Relaxed structures: LaGe

Films of LaGe with (100) faces were cut to different thicknesses. Each has the bulk's composition, and bare surfaces. The in-plane lattice was held at the bulk's, and all atoms relaxed.

The (100) surface of LaGe (Cmcm), 4.5 Å film, relaxed in r2SCAN:
16
Lattice="13.8482 0 0 0 6.7783 0 0 0 15.2676" pbc="T T F"
La 6.297 1.695 5.876
La 7.551 5.084 5.876
La 10.341 1.695 6.592
La 3.507 5.084 6.592
Ge 1.205 0.356 7.223
Ge 1.205 3.034 7.223
Ge 12.643 3.745 7.223
Ge 12.643 6.423 7.223
Ge 8.129 0.356 8.044
Ge 8.129 3.034 8.044
Ge 5.719 3.745 8.044
Ge 5.719 6.423 8.044
La 3.417 1.695 8.676
La 10.431 5.084 8.676
La 13.221 1.695 9.392
La 0.627 5.084 9.392

The (100) surface of LaGe (Cmcm), 4.5 Å film, relaxed in PBEsol:
16
Lattice="13.5573 0 0 0 6.7092 0 0 0 15.2676" pbc="T T F"
La 6.141 1.677 6.02
La 7.416 5.032 6.02
La 10.078 1.677 6.603
La 3.479 5.032 6.603
Ge 1.201 0.348 7.107
Ge 1.201 3.007 7.107
Ge 12.356 3.703 7.107
Ge 12.356 6.361 7.107
Ge 7.98 0.348 8.16
Ge 7.98 3.007 8.16
Ge 5.578 3.703 8.16
Ge 5.578 6.361 8.16
La 3.299 1.677 8.664
La 10.258 5.032 8.664
La 12.92 1.677 9.248
La 0.638 5.032 9.248

The (100) surface of LaGe (Cmcm), 6.8 Å film, relaxed in r2SCAN:
24
Lattice="13.8482 0 0 0 6.7783 0 0 0 17.5352" pbc="T T F"
Ge 1.188 0.433 6.474
La 10.289 1.695 6.471
Ge 1.188 2.956 6.474
Ge 12.66 3.822 6.474
La 3.559 5.084 6.471
Ge 12.66 6.345 6.474
La 6.353 1.695 6.852
La 7.496 5.084 6.852
Ge 8.666 0.41 8.768
La 2.935 1.695 8.768
La 13.124 1.695 8.768
Ge 8.666 2.98 8.768
Ge 5.183 3.799 8.768
La 0.724 5.084 8.768
La 10.913 5.084 8.768
Ge 5.183 6.369 8.768
La 6.353 1.695 10.683
La 7.496 5.084 10.683
Ge 1.188 0.433 11.062
La 10.289 1.695 11.064
Ge 1.188 2.956 11.062
Ge 12.66 3.822 11.062
La 3.559 5.084 11.064
Ge 12.66 6.345 11.062

The (100) surface of LaGe (Cmcm), 6.8 Å film, relaxed in PBEsol:
24
Lattice="13.5573 0 0 0 6.7092 0 0 0 17.5352" pbc="T T F"
Ge 1.204 0.419 6.549
Ge 1.204 2.936 6.549
Ge 12.353 3.774 6.549
Ge 12.353 6.29 6.549
La 6.089 1.677 6.639
La 7.468 5.032 6.639
La 9.958 1.677 6.653
La 3.599 5.032 6.653
Ge 8.105 0.377 8.768
La 3.015 1.677 8.768
La 12.811 1.677 8.768
Ge 8.105 2.978 8.768
Ge 5.452 3.732 8.768
La 0.746 5.032 8.768
La 10.543 5.032 8.768
Ge 5.452 6.332 8.768
La 6.089 1.677 10.896
La 9.958 1.677 10.882
La 3.599 5.032 10.882
La 7.468 5.032 10.896
Ge 1.204 0.419 10.986
Ge 1.204 2.936 10.986
Ge 12.353 3.774 10.986
Ge 12.353 6.29 10.986

The (100) surface of LaGe (Cmcm), 9.1 Å film, relaxed in r2SCAN:
32
Lattice="13.8482 0 0 0 6.7783 0 0 0 19.8028" pbc="T T F"
La 10.56 1.695 6.346
La 3.288 5.084 6.346
La 6.416 1.695 6.559
La 7.433 5.084 6.559
Ge 1.155 0.406 6.835
Ge 1.155 2.984 6.835
Ge 12.694 3.795 6.835
Ge 12.694 6.373 6.835
Ge 8.656 0.42 8.378
Ge 8.656 2.969 8.378
Ge 5.192 3.809 8.378
Ge 5.192 6.358 8.378
La 3.043 1.695 8.855
La 10.805 5.084 8.855
La 13.263 1.695 9.302
La 0.585 5.084 9.302
La 6.339 1.695 10.501
La 7.51 5.084 10.501
La 9.967 1.695 10.948
La 3.881 5.084 10.948
Ge 1.732 0.42 11.425
Ge 1.732 2.969 11.425
Ge 12.117 3.809 11.425
Ge 12.117 6.358 11.425
Ge 8.079 0.406 12.968
Ge 8.079 2.984 12.968
Ge 5.769 3.795 12.968
Ge 5.769 6.373 12.968
La 13.34 1.695 13.243
La 0.508 5.084 13.243
La 3.636 1.695 13.456
La 10.212 5.084 13.456

The (100) surface of LaGe (Cmcm), 9.1 Å film, relaxed in PBEsol:
32
Lattice="13.5573 0 0 0 6.7092 0 0 0 19.8028" pbc="T T F"
La 6.116 1.677 6.508
La 10.041 1.677 6.539
La 3.516 5.032 6.539
La 7.441 5.032 6.508
Ge 1.205 0.395 6.683
Ge 1.205 2.959 6.683
Ge 12.352 3.75 6.683
Ge 12.352 6.314 6.683
Ge 8.145 0.381 8.592
Ge 8.145 2.974 8.592
Ge 5.413 3.735 8.592
Ge 5.413 6.328 8.592
La 3.032 1.677 8.838
La 10.525 5.032 8.838
La 12.885 1.677 8.964
La 0.672 5.032 8.964
La 6.107 1.677 10.838
La 7.451 5.032 10.838
La 9.81 1.677 10.965
La 3.747 5.032 10.965
Ge 1.366 0.381 11.211
Ge 1.366 2.974 11.211
Ge 12.191 3.735 11.211
Ge 12.191 6.328 11.211
Ge 7.983 0.395 13.12
Ge 7.983 2.959 13.12
Ge 5.574 3.75 13.12
Ge 5.574 6.314 13.12
La 3.263 1.677 13.264
La 12.895 1.677 13.295
La 0.663 5.032 13.295
La 10.295 5.032 13.264

The (100) surface of LaGe (Cmcm), 11.3 Å film, relaxed in r2SCAN:
40
Lattice="13.8482 0 0 0 6.7783 0 0 0 22.0704" pbc="T T F"
Ge 1.203 0.412 6.522
La 10.209 1.695 6.507
Ge 1.203 2.977 6.522
Ge 12.646 3.802 6.522
La 3.639 5.084 6.507
Ge 12.646 6.366 6.522
La 6.268 1.695 6.592
La 7.58 5.084 6.592
Ge 8.357 0.394 8.698
La 3.09 1.695 8.709
Ge 8.357 2.995 8.698
Ge 5.491 3.784 8.698
La 10.758 5.084 8.709
Ge 5.491 6.384 8.698
La 13.181 1.695 8.814
La 0.667 5.084 8.814
Ge 1.415 0.412 11.035
La 6.275 1.695 11.035
La 10.068 1.695 11.035
Ge 1.415 2.977 11.035
Ge 12.434 3.802 11.035
La 3.78 5.084 11.035
La 7.573 5.084 11.035
Ge 12.434 6.366 11.035
La 13.181 1.695 13.256
La 0.667 5.084 13.256
Ge 8.357 0.394 13.372
La 3.09 1.695 13.361
Ge 8.357 2.995 13.372
Ge 5.491 3.784 13.372
La 10.758 5.084 13.361
Ge 5.491 6.384 13.372
Ge 1.203 0.412 15.548
La 6.268 1.695 15.479
Ge 1.203 2.977 15.548
Ge 12.646 3.802 15.548
La 7.58 5.084 15.479
Ge 12.646 6.366 15.548
La 10.209 1.695 15.563
La 3.639 5.084 15.563

The (100) surface of LaGe (Cmcm), 11.3 Å film, relaxed in PBEsol:
40
Lattice="13.5573 0 0 0 6.7092 0 0 0 22.0704" pbc="T T F"
Ge 1.215 0.402 6.57
La 6.091 1.677 6.616
La 9.948 1.677 6.602
Ge 1.215 2.953 6.57
Ge 12.343 3.756 6.57
La 3.609 5.032 6.602
La 7.466 5.032 6.616
Ge 12.343 6.308 6.57
Ge 8.112 0.375 8.738
Ge 8.112 2.98 8.738
Ge 5.445 3.729 8.738
Ge 5.445 6.335 8.738
La 3.049 1.677 8.766
La 12.871 1.677 8.81
La 0.686 5.032 8.81
La 10.508 5.032 8.766
Ge 1.326 0.387 11.035
La 6.117 1.677 11.035
La 9.842 1.677 11.035
Ge 1.326 2.967 11.035
Ge 12.231 3.742 11.035
La 3.715 5.032 11.035
La 7.44 5.032 11.035
Ge 12.231 6.322 11.035
Ge 8.112 0.375 13.332
La 3.049 1.677 13.304
La 12.871 1.677 13.261
Ge 8.112 2.98 13.332
Ge 5.445 3.729 13.332
La 0.686 5.032 13.261
La 10.508 5.032 13.304
Ge 5.445 6.335 13.332
Ge 1.215 0.402 15.5
La 6.091 1.677 15.455
La 9.948 1.677 15.468
Ge 1.215 2.953 15.5
Ge 12.343 3.756 15.5
La 3.609 5.032 15.468
La 7.466 5.032 15.455
Ge 12.343 6.308 15.5
